Hexagonal LaLuNi6Cu4 from first principles

LaLuNi6Cu4 was derived from LaNi3Cu2 (P6/mmm) by replacing 50% of the La by Lu in an ordered pattern.

Method
r2SCAN: meta-GGA DFT, gave the structure
HSE06: hybrid DFT, relaxed for itself
PBEsol: plane-wave DFT, relaxed for itself

Computing times, on virtual CPUs of a shared Intel Xeon server
Method | k-points | One run
r2SCAN | 7×7×4 | 2.8 min on 1 CPU
PBEsol | 7×7×4 | 2.1 min on 1 CPU
r2SCAN (second run) | 7×7×4 | 2.5 min on 1 CPU
HISS+SOC | 7×7×4 | 8.9 min on 16 CPUs
HSE06 | 7×7×4 | 5.7 min on 8 CPUs
PBEsol+DMFT (w2dynamics) | 8×8×4 | not given
One run is the wall time to compute the 12-atom cell from scratch, at fixed geometry with those k-points, plus any analysis of its bands, orbitals and charges, which differs between methods. DMFT's k-points and times are for primitive cells, which can have fewer atoms, and one run covers its bands and all the iterations of its loop.

The properties listed below are for a state with no moment on Ni. HSE06 tends to make a metal's bands too wide and its moments too large, so a GGA is often nearer to measurement. The density of states is a broadened average over interpolated bands, and can be 20% or more from the value at the Fermi level itself.

Structure
data_LaLuNi6Cu4
_symmetry_space_group_name_H-M 'P6/mmm'
_symmetry_Int_Tables_number 191
_cell_length_a 4.951
_cell_length_b 4.951
_cell_length_c 7.844
_cell_angle_alpha 90
_cell_angle_beta 90
_cell_angle_gamma 120
loop_
_atom_site_label
_atom_site_fract_x
_atom_site_fract_y
_atom_site_fract_z
Ni1 0 0.5 0.2459
Cu1 0.3333 0.6667 0
Cu2 0.3333 0.6667 0.5
Lu1 0 0 0
La1 0 0 0.5

Properties
Property | Method and value
Formation energy (eV/atom) | r2SCAN gives −0.228, HSE06 gives −0.173, PBEsol gives −0.252
Volume per atom (Å³) | r2SCAN gives 13.87, HSE06 gives 14.13, PBEsol gives 13.66
Bulk modulus (GPa) | PBEsol gives 151
Density of states within 0.4 eV of E_F (states/eV per atom) | r2SCAN gives 0.74, HSE06 gives 0.40, PBEsol gives 0.78
Shear modulus (GPa) | PBEsol gives 67
Debye temperature from elasticity (K) | PBEsol gives 374

It has no band gap in r2SCAN, and the states at the Fermi level are mainly Ni d. It has none in HISS+SOC or HSE06 either. Dynamical mean-field theory (PBEsol+DMFT in w2dynamics; U = 8.5 eV and J = 0.93 eV on Ni d; no 4f states) describes the paramagnet at 600 K. Such results depend on U and J. The paramagnet is a Fermi liquid. It has a mass enhancement of 1.5 and no large unscreened d moment.

Stability
At 0 K, r2SCAN finds no imaginary vibration at the zone centre. Its r2SCAN energy of mixing from LaNi3Cu2 and LuNi3Cu2 in the P6/mmm structure is +6 meV/atom.